Relaxed structures: Mg3RhPd2Ga3

In Mg3RhPd2Ga3, one Mg atom in 9 was replaced by Li, Ca or Cd. All runs used one cell of 27 atoms, in which the atoms and the lattice relaxed.

Mg3RhPd2Ga3 (P-62m), relaxed in r2SCAN:
{"group": "P-62m", "cell": {"a": 7.3, "c": 3.124}, "sites": [["Ga", "3g", 0, 0.2799, 0.5], ["Mg", "3f", 0, 0.615, 0], ["Pd", "2d", "1/3", "2/3", 0.5], ["Rh", "1a", 0, 0, 0]]}

Mg3RhPd2Ga3 (P-62m), relaxed in PBEsol:
{"group": "P-62m", "cell": {"a": 7.29, "c": 3.096}, "sites": [["Ga", "3g", 0, 0.2805, 0.5], ["Mg", "3f", 0, 0.6158, 0], ["Pd", "2d", "1/3", "2/3", 0.5], ["Rh", "1a", 0, 0, 0]]}

Mg3RhPd2Ga3 (P-62m), relaxed in HISS:
{"group": "P-62m", "cell": {"a": 7.323, "c": 3.1}, "sites": [["Ga", "3g", 0, 0.2778, 0.5], ["Mg", "3f", 0, 0.6135, 0], ["Pd", "2d", "1/3", "2/3", 0.5], ["Rh", "1a", 0, 0, 0]]}

Mg3RhPd2Ga3 (P-62m), relaxed in HSE06:
{"group": "P-62m", "cell": {"a": 7.333, "c": 3.116}, "sites": [["Ga", "3g", 0, 0.7217, 0.5], ["Mg", "3f", 0, 0.3861, 0], ["Pd", "2d", "1/3", "2/3", 0.5], ["Rh", "1a", 0, 0, 0]]}

Li substituting for Mg in Mg3RhPd2Ga3 (P-62m), 1 in 9, relaxed in r2SCAN:
{"group": "Amm2", "cell": {"a": 9.38, "b": 12.611, "c": 7.257}, "sites": [["Ga", "2b", 0.5, 0, 0.7226], ["Ga", "4c", 0.1629, 0, 0.7145], ["Ga", "4e", 0.5, 0.1391, 0.1394], ["Ga", "8f", 0.1622, 0.1384, 0.1423], ["Li", "2a", 0, 0, 0.3862], ["Mg", "4c", 0.3303, 0, 0.3869], ["Mg", "4d", 0, 0.1922, 0.8072], ["Mg", "8f", 0.3322, 0.1927, 0.8071], ["Pd", "4e", 0.5, 0.1665, 0.4999], ["Pd", "8f", 0.1647, 0.1674, 0.4995], ["Rh", "2a", 0, 0, 0.9969], ["Rh", "4c", 0.331, 0, 0.0014]]}

Li substituting for Mg in Mg3RhPd2Ga3 (P-62m), 1 in 9, relaxed in PBEsol:
{"group": "Amm2", "cell": {"a": 9.242, "b": 12.623, "c": 7.258}, "sites": [["Ga", "2b", 0.5, 0, 0.7204], ["Ga", "4c", 0.1626, 0, 0.7127], ["Ga", "4e", 0.5, 0.1397, 0.1399], ["Ga", "8f", 0.1623, 0.1389, 0.1436], ["Li", "2a", 0, 0, 0.3847], ["Mg", "4c", 0.3298, 0, 0.3851], ["Mg", "4d", 0, 0.1914, 0.8084], ["Mg", "8f", 0.3322, 0.192, 0.8079], ["Pd", "4e", 0.5, 0.1665, 0.4998], ["Pd", "8f", 0.1644, 0.1674, 0.4997], ["Rh", "2a", 0, 0, 0.9972], ["Rh", "4c", 0.331, 0, 0.0007]]}

Li substituting for Mg in Mg3RhPd2Ga3 (P-62m), 1 in 9, relaxed in HISS:
{"group": "Amm2", "cell": {"a": 9.301, "b": 12.668, "c": 7.277}, "sites": [["Ga", "2b", 0.5, 0, 0.7243], ["Ga", "4c", 0.1633, 0, 0.7163], ["Ga", "4e", 0.5, 0.1385, 0.1387], ["Ga", "8f", 0.1623, 0.1373, 0.1414], ["Li", "2a", 0, 0, 0.3881], ["Mg", "4c", 0.3302, 0, 0.3885], ["Mg", "4d", 0, 0.1927, 0.8063], ["Mg", "8f", 0.3321, 0.1931, 0.8064], ["Pd", "4e", 0.5, 0.1666, 0.4998], ["Pd", "8f", 0.1649, 0.1674, 0.499], ["Rh", "2a", 0, 0, 0.9966], ["Rh", "4c", 0.3316, 0, 0.0023]]}

Li substituting for Mg in Mg3RhPd2Ga3 (P-62m), 1 in 9, relaxed in HSE06:
{"group": "Amm2", "cell": {"a": 9.372, "b": 12.66, "c": 7.284}, "sites": [["Ga", "2b", 0.5, 0, 0.724], ["Ga", "4c", 0.1631, 0, 0.7157], ["Ga", "4e", 0.5, 0.1384, 0.1387], ["Ga", "8f", 0.1622, 0.1372, 0.1419], ["Li", "2a", 0, 0, 0.3877], ["Mg", "4c", 0.3301, 0, 0.3881], ["Mg", "4d", 0, 0.1927, 0.8066], ["Mg", "8f", 0.3321, 0.1932, 0.8066], ["Pd", "4e", 0.5, 0.1666, 0.4999], ["Pd", "8f", 0.1648, 0.1676, 0.4994], ["Rh", "2a", 0, 0, 0.996], ["Rh", "4c", 0.3313, 0, 0.0014]]}

Ca substituting for Mg in Mg3RhPd2Ga3 (P-62m), 1 in 9, relaxed in r2SCAN:
{"group": "Amm2", "cell": {"a": 10.626, "b": 12.229, "c": 6.982}, "sites": [["Ca", "2a", 0, 0, 0.4104], ["Ga", "2b", 0.5, 0, 0.7288], ["Ga", "4c", 0.1808, 0, 0.7427], ["Ga", "4e", 0.5, 0.1374, 0.1405], ["Ga", "8f", 0.1707, 0.1285, 0.1248], ["Mg", "4c", 0.3369, 0, 0.3976], ["Mg", "4d", 0, 0.2022, 0.7949], ["Mg", "8f", 0.3389, 0.1953, 0.8046], ["Pd", "4e", 0.5, 0.1678, 0.5019], ["Pd", "8f", 0.1824, 0.1722, 0.4994], ["Rh", "2a", 0, 0, 0.9788], ["Rh", "4c", 0.3464, 0, 0.0058]]}

Ca substituting for Mg in Mg3RhPd2Ga3 (P-62m), 1 in 9, relaxed in PBEsol (doubtful: it relaxed to a cell whose proportions differ from the given one's by over 8%):
{"group": "Amm2", "cell": {"a": 9.847, "b": 12.513, "c": 7.171}, "sites": [["Ca", "2a", 0, 0, 0.397], ["Ga", "2b", 0.5, 0, 0.7263], ["Ga", "4c", 0.1793, 0, 0.7314], ["Ga", "4e", 0.5, 0.1406, 0.1425], ["Ga", "8f", 0.1695, 0.1361, 0.1303], ["Mg", "4c", 0.3377, 0, 0.3907], ["Mg", "4d", 0, 0.1974, 0.7975], ["Mg", "8f", 0.3378, 0.1915, 0.8079], ["Pd", "4e", 0.5, 0.1675, 0.5018], ["Pd", "8f", 0.1825, 0.171, 0.4991], ["Rh", "2a", 0, 0, 0.9836], ["Rh", "4c", 0.3413, 0, 0.0082]]}

Ca substituting for Mg in Mg3RhPd2Ga3 (P-62m), 1 in 9, relaxed in HISS:
{"group": "Amm2", "cell": {"a": 10.593, "b": 12.248, "c": 7.012}, "sites": [["Ca", "2a", 0, 0, 0.4116], ["Ga", "2b", 0.5, 0, 0.7313], ["Ga", "4c", 0.1814, 0, 0.7462], ["Ga", "4e", 0.5, 0.1361, 0.1399], ["Ga", "8f", 0.1708, 0.1265, 0.1228], ["Mg", "4c", 0.3369, 0, 0.3986], ["Mg", "4d", 0, 0.2019, 0.7943], ["Mg", "8f", 0.3391, 0.1957, 0.8039], ["Pd", "4e", 0.5, 0.168, 0.5022], ["Pd", "8f", 0.1829, 0.173, 0.4993], ["Rh", "2a", 0, 0, 0.9789], ["Rh", "4c", 0.3475, 0, 0.0059]]}

Ca substituting for Mg in Mg3RhPd2Ga3 (P-62m), 1 in 9, relaxed in HSE06:
{"group": "Amm2", "cell": {"a": 10.622, "b": 12.268, "c": 7.022}, "sites": [["Ca", "2a", 0, 0, 0.411], ["Ga", "2b", 0.5, 0, 0.7306], ["Ga", "4c", 0.181, 0, 0.7445], ["Ga", "4e", 0.5, 0.1363, 0.14], ["Ga", "8f", 0.1705, 0.1273, 0.1238], ["Mg", "4c", 0.337, 0, 0.3977], ["Mg", "4d", 0, 0.2017, 0.7946], ["Mg", "8f", 0.3391, 0.1955, 0.8042], ["Pd", "4e", 0.5, 0.1679, 0.5022], ["Pd", "8f", 0.183, 0.1727, 0.4995], ["Rh", "2a", 0, 0, 0.9789], ["Rh", "4c", 0.3467, 0, 0.0057]]}

Cd substituting for Mg in Mg3RhPd2Ga3 (P-62m), 1 in 9, relaxed in r2SCAN:
{"group": "Amm2", "cell": {"a": 9.42, "b": 12.701, "c": 7.27}, "sites": [["Cd", "2a", 0, 0, 0.3904], ["Ga", "2b", 0.5, 0, 0.7186], ["Ga", "4c", 0.1663, 0, 0.7234], ["Ga", "4e", 0.5, 0.1398, 0.1398], ["Ga", "8f", 0.1696, 0.1401, 0.138], ["Mg", "4c", 0.3328, 0, 0.3858], ["Mg", "4d", 0, 0.1926, 0.8072], ["Mg", "8f", 0.3347, 0.1917, 0.8065], ["Pd", "4e", 0.5, 0.1668, 0.4984], ["Pd", "8f", 0.1692, 0.1691, 0.5003], ["Rh", "2a", 0, 0, 0.0015], ["Rh", "4c", 0.3342, 0, 0.0007]]}

Cd substituting for Mg in Mg3RhPd2Ga3 (P-62m), 1 in 9, relaxed in PBEsol:
{"group": "Amm2", "cell": {"a": 9.313, "b": 12.675, "c": 7.271}, "sites": [["Cd", "2a", 0, 0, 0.389], ["Ga", "2b", 0.5, 0, 0.7175], ["Ga", "4c", 0.1658, 0, 0.7218], ["Ga", "4e", 0.5, 0.14, 0.1401], ["Ga", "8f", 0.169, 0.1403, 0.1392], ["Mg", "4c", 0.3325, 0, 0.3843], ["Mg", "4d", 0, 0.1921, 0.808], ["Mg", "8f", 0.3345, 0.1915, 0.8071], ["Pd", "4e", 0.5, 0.1666, 0.4985], ["Pd", "8f", 0.1688, 0.1689, 0.5006], ["Rh", "2a", 0, 0, 0.0013], ["Rh", "4c", 0.3339, 0, 0.9998]]}

Cd substituting for Mg in Mg3RhPd2Ga3 (P-62m), 1 in 9, relaxed in HISS:
{"group": "Amm2", "cell": {"a": 9.319, "b": 12.807, "c": 7.269}, "sites": [["Cd", "2a", 0, 0, 0.3926], ["Ga", "2b", 0.5, 0, 0.7195], ["Ga", "4c", 0.1656, 0, 0.7247], ["Ga", "4e", 0.5, 0.1389, 0.1384], ["Ga", "8f", 0.1692, 0.1391, 0.1379], ["Mg", "4c", 0.3326, 0, 0.3876], ["Mg", "4d", 0, 0.1928, 0.8063], ["Mg", "8f", 0.3348, 0.1919, 0.8054], ["Pd", "4e", 0.5, 0.1671, 0.4974], ["Pd", "8f", 0.169, 0.1701, 0.5002], ["Rh", "2a", 0, 0, 0.0029], ["Rh", "4c", 0.3337, 0, 0.0011]]}

Cd substituting for Mg in Mg3RhPd2Ga3 (P-62m), 1 in 9, relaxed in HSE06:
{"group": "Amm2", "cell": {"a": 9.371, "b": 12.807, "c": 7.289}, "sites": [["Cd", "2a", 0, 0, 0.392], ["Ga", "2b", 0.5, 0, 0.7195], ["Ga", "4c", 0.1661, 0, 0.7242], ["Ga", "4e", 0.5, 0.1391, 0.1388], ["Ga", "8f", 0.1692, 0.1393, 0.1379], ["Mg", "4c", 0.3327, 0, 0.387], ["Mg", "4d", 0, 0.1928, 0.8064], ["Mg", "8f", 0.3348, 0.1919, 0.8058], ["Pd", "4e", 0.5, 0.167, 0.4978], ["Pd", "8f", 0.1694, 0.1699, 0.5004], ["Rh", "2a", 0, 0, 0.0019], ["Rh", "4c", 0.3337, 0, 0.0009]]}
